Computed properties of GaBAsSb (Cc)

GaBAsSb was modelled from Al2AsSb (I-42d) by replacing 50% of the Al by Ga in an ordered pattern, then replacing Al by B.

Structure relaxed by r2SCAN in our DFT code. Relaxed separately: the hybrid HSE06 (our DFT code) and PBEsol (our DFT code).

Computing times, on virtual CPUs of a shared AMD EPYC server
Method | k-points | One run
r2SCAN (our DFT code) | 6×6×6 | 92 s on 1 CPU
r2SCAN (VASP) | 6×6×6 | not given
PBEsol (our DFT code) | 6×6×6 | 68 s on 1 CPU
LAK (VASP) | 6×6×6 | not given
r2SCAN-L (VASP) | 6×6×6 | not given
HSE06 (our DFT code) | 3×3×3 | 70 s on 1 CPU
HISS (our DFT code) | 3×3×3 | 74 s on 1 CPU
One run is the wall time to compute the 8-atom cell from scratch, at fixed geometry with those k-points, plus any analysis of its bands, orbitals and charges, which differs between methods. Semilocal runs correct the energies, forces and stresses of HSE06 (our DFT code) and HISS (our DFT code) for a coarse k-mesh, and a single run's time leaves them out.

Spin-orbit coupling is left out of the properties listed below, though the crystal holds Sb. The hardness isn't simulated, but is estimated as 0.151 times the shear modulus, by Teter's empirical rule. In tests on known covalent crystals, that was typically within 20% of the measured hardness, and at times 50% off. It leaves out the hardening of real samples by alloying, dopants and other defects. The HSE06 k-mesh is coarse, which can put its gap about 0.05 eV off.

data_GaBAsSb
_symmetry_space_group_name_H-M 'Cc'
_symmetry_Int_Tables_number 9
_cell_length_a 7.788
_cell_length_b 7.786
_cell_length_c 6.54
_cell_angle_alpha 90
_cell_angle_beta 125.52
_cell_angle_gamma 90
loop_
_atom_site_label
_atom_site_fract_x
_atom_site_fract_y
_atom_site_fract_z
Ga1 0.2647 0.1368 0.2501
B1 0.2379 0.6101 0.25
As1 0.1486 0.4003 0.0002
Sb1 0.0989 0.1493 0.4997

Property | r2SCAN | HSE06 | PBEsol
Band gap (eV) | 0.51 | 0.82 | 0.20
Formation energy (eV/atom) | −0.005 | −0.012 | 0.072
Volume per atom (Å³) | 20.17 | 20.08 | 19.90
Bulk modulus (GPa) | n/a | n/a | 85
Vickers hardness estimate (GPa) | n/a | n/a | 9.0
Harmonic-mean electron mass (m_e) | 0.264 | 0.254 | n/a

In r2SCAN the gap is indirect; the valence edge is mainly As p, Sb p and B p. The hybrid HISS in our DFT code disagrees on the band gap, giving 1.06 eV.

At 0 K, r2SCAN finds no imaginary vibration at the zone centre.